Orthorhombic TiZr2NbSi4 from first principles

The starting structure is that of TiSi (Pmm2), with 1/2 of the Ti replaced by Zr and 1/4 of the Ti replaced by Nb in one ordered arrangement.

VASP relaxed the cell in PBEsol, with PBE PAW potentials (Si, Ti_sv, Zr_sv, Nb_sv), a 500 eV cutoff, Gaussian smearing of 0.1 eV. That geometry also served for LAK (VASP).

Computing times, on virtual CPUs of a shared server
Method | k-points | One run
PBEsol (VASP) | 9×5×8 | 4.5 min on 2 CPUs
LAK (VASP) | 9×5×8 | 13 min on 2 CPUs
One run is the wall time to compute the 8-atom cell from scratch, at fixed geometry with those k-points, plus any analysis of its bands, orbitals and charges, which differs between methods.

A machine-learned potential finds that this structure, once disturbed, distorts and gains at least 306 meV per atom. The density of states is a broadened average over interpolated bands, and can be 20% or more from the value at the Fermi level itself.

Property | PBEsol | LAK
Formation energy (eV/atom) | −0.545 | n/a
Volume per atom (Å³) | 16.20 | n/a
Density of states at E_F (states/eV per atom) | 0.57 | 0.50

It has no band gap in PBEsol, and the states at the Fermi level are mainly Ti d, Zr d and Nb d. The machine-learned potential SevenNet-0 has no result, as it relaxes the crystal to another structure.

PBEsol in the program GPAW relaxes the crystal into a higher symmetry, or very nearly so.

{"space_group": "Pmm2 (No. 25)", "abc_angstrom": [3.718, 7.645, 4.56], "angles": [90, 90, 90], "sites": [["Si", "2g", 0, 0.2503, 0.5628], ["Si", "2h", 0.5, 0.2531, 0.049], ["Ti", "1b", 0, 0.5, 0.0472], ["Zr", "1d", 0.5, 0.5, 0.546], ["Zr", "1c", 0.5, 0, 0.5439], ["Nb", "1a", 0, 0, 0.0454]]}